Relaxed structures: V12AuGa3

One point defect at a time was put into V12AuGa3: V vacancy (site 3 of 5); Au-on-Ga antisite (site 1 of 2); Ga vacancy (site 2 of 2). The perfect cell has 32 atoms. Its lattice was held, and the atoms relaxed.

V12AuGa3 (Pmmm), relaxed in r2SCAN:
{"group": "Pmmm", "cell": {"a": 4.765, "b": 4.783, "c": 9.557}, "sites": [["Au", "1f", 0.5, 0.5, 0], ["Ga", "1h", 0.5, 0.5, 0.5], ["Ga", "2q", 0, 0, 0.2508], ["V", "2i", 0.2471, 0, 0], ["V", "2j", 0.2538, 0, 0.5], ["V", "2r", 0, 0.5, 0.1214], ["V", "2r", 0, 0.5, 0.3695], ["V", "4v", 0.5, 0.2509, 0.2549]]}

V12AuGa3 (Pmmm), relaxed in PBEsol:
{"group": "Pmmm", "cell": {"a": 4.742, "b": 4.742, "c": 9.495}, "sites": [["Au", "1f", 0.5, 0.5, 0], ["Ga", "1h", 0.5, 0.5, 0.5], ["Ga", "2q", 0, 0, 0.2512], ["V", "2i", 0.2475, 0, 0], ["V", "2j", 0.2512, 0, 0.5], ["V", "2r", 0, 0.5, 0.122], ["V", "2r", 0, 0.5, 0.3707], ["V", "4v", 0.5, 0.2501, 0.2538]]}

A neutral V vacancy (site 3 of 5) in V12AuGa3 (Pmmm), 32-atom cell, relaxed in r2SCAN:
{"group": "Fmm2", "cell": {"a": 9.53, "b": 9.566, "c": 19.114}, "sites": [["Au", "8d", 0.2463, 0, 0.7469], ["Ga", "8c", 0, 0.2496, 0.8754], ["Ga", "8c", 0, 0.2499, 0.6248], ["Ga", "8d", 0.249, 0, 0.5005], ["V", "4a", 0, 0, 0.0656], ["V", "4a", 0, 0, 0.1863], ["V", "4a", 0, 0, 0.3089], ["V", "4a", 0, 0, 0.4379], ["V", "4a", 0, 0, 0.5683], ["V", "4a", 0, 0, 0.8086], ["V", "4a", 0, 0, 0.9349], ["V", "16e", 0.1242, 0.2489, 0.7508], ["V", "16e", 0.1244, 0.2491, 0.5004], ["V", "16e", 0.2466, 0.1254, 0.1235], ["V", "16e", 0.2497, 0.1232, 0.3766]]}

A neutral V vacancy (site 3 of 5) in V12AuGa3 (Pmmm), 32-atom cell, relaxed in PBEsol:
{"group": "Fmm2", "cell": {"a": 9.485, "b": 9.485, "c": 18.99}, "sites": [["Au", "8d", 0.2465, 0, 0.747], ["Ga", "8c", 0, 0.2491, 0.6251], ["Ga", "8c", 0, 0.2499, 0.8757], ["Ga", "8d", 0.2496, 0, 0.5003], ["V", "4a", 0, 0, 0.0651], ["V", "4a", 0, 0, 0.1864], ["V", "4a", 0, 0, 0.3092], ["V", "4a", 0, 0, 0.4383], ["V", "4a", 0, 0, 0.5675], ["V", "4a", 0, 0, 0.8089], ["V", "4a", 0, 0, 0.9351], ["V", "16e", 0.1231, 0.2486, 0.5006], ["V", "16e", 0.1242, 0.2488, 0.7509], ["V", "16e", 0.2464, 0.1261, 0.1235], ["V", "16e", 0.2499, 0.1234, 0.3761]]}

A neutral Au-on-Ga antisite (site 1 of 2) in V12AuGa3 (Pmmm), 32-atom cell, relaxed in r2SCAN:
{"group": "Fmmm", "cell": {"a": 9.53, "b": 9.566, "c": 19.114}, "sites": [["Au", "4b", 0, 0, 0.5], ["Au", "8i", 0, 0, 0.2467], ["Ga", "4a", 0, 0, 0], ["Ga", "16j", 0.25, 0.25, 0.1247], ["V", "16l", 0.1254, 0.25, 0.25], ["V", "16m", 0, 0.1228, 0.3734], ["V", "16m", 0, 0.1285, 0.1207], ["V", "16n", 0.243, 0, 0.0633], ["V", "16n", 0.2479, 0, 0.3124], ["V", "16o", 0.1248, 0.2422, 0]]}

A neutral Au-on-Ga antisite (site 1 of 2) in V12AuGa3 (Pmmm), 32-atom cell, relaxed in PBEsol:
{"group": "Fmmm", "cell": {"a": 9.485, "b": 9.485, "c": 18.99}, "sites": [["Au", "4b", 0, 0, 0.5], ["Au", "8i", 0, 0, 0.2469], ["Ga", "4a", 0, 0, 0], ["Ga", "16j", 0.25, 0.25, 0.1248], ["V", "16l", 0.1257, 0.25, 0.25], ["V", "16m", 0, 0.1233, 0.3736], ["V", "16m", 0, 0.1285, 0.1213], ["V", "16n", 0.2435, 0, 0.0633], ["V", "16n", 0.2474, 0, 0.3125], ["V", "16o", 0.1258, 0.2427, 0]]}

A neutral Ga vacancy (site 2 of 2) in V12AuGa3 (Pmmm), 32-atom cell, relaxed in r2SCAN:
{"group": "Fmm2", "cell": {"a": 9.53, "b": 9.566, "c": 19.114}, "sites": [["Au", "8b", 0.25, 0.25, 0.4999], ["Ga", "4a", 0, 0, 0.1297], ["Ga", "4a", 0, 0, 0.3708], ["Ga", "4a", 0, 0, 0.6214], ["Ga", "8b", 0.25, 0.25, 0.2497], ["V", "8c", 0, 0.2363, 0.4384], ["V", "8c", 0, 0.2405, 0.0615], ["V", "8c", 0, 0.2413, 0.8178], ["V", "8c", 0, 0.2491, 0.6867], ["V", "8d", 0.1159, 0, 0.0035], ["V", "8d", 0.116, 0, 0.7481], ["V", "8d", 0.1257, 0, 0.4952], ["V", "8d", 0.1345, 0, 0.2509], ["V", "16e", 0.2437, 0.1262, 0.3727], ["V", "16e", 0.2485, 0.126, 0.1273]]}

A neutral Ga vacancy (site 2 of 2) in V12AuGa3 (Pmmm), 32-atom cell, relaxed in PBEsol:
{"group": "Fmm2", "cell": {"a": 9.485, "b": 9.485, "c": 18.99}, "sites": [["Au", "8b", 0.25, 0.25, 0.0002], ["Ga", "4a", 0, 0, 0.1276], ["Ga", "4a", 0, 0, 0.3702], ["Ga", "4a", 0, 0, 0.6224], ["Ga", "8b", 0.25, 0.25, 0.2503], ["V", "8c", 0, 0.2305, 0.8198], ["V", "8c", 0, 0.2399, 0.4378], ["V", "8c", 0, 0.2424, 0.0611], ["V", "8c", 0, 0.2489, 0.1872], ["V", "8d", 0.1183, 0, 0.0014], ["V", "8d", 0.12, 0, 0.7479], ["V", "8d", 0.125, 0, 0.4954], ["V", "8d", 0.1308, 0, 0.2496], ["V", "16e", 0.247, 0.1251, 0.3735], ["V", "16e", 0.2494, 0.1257, 0.1275]]}
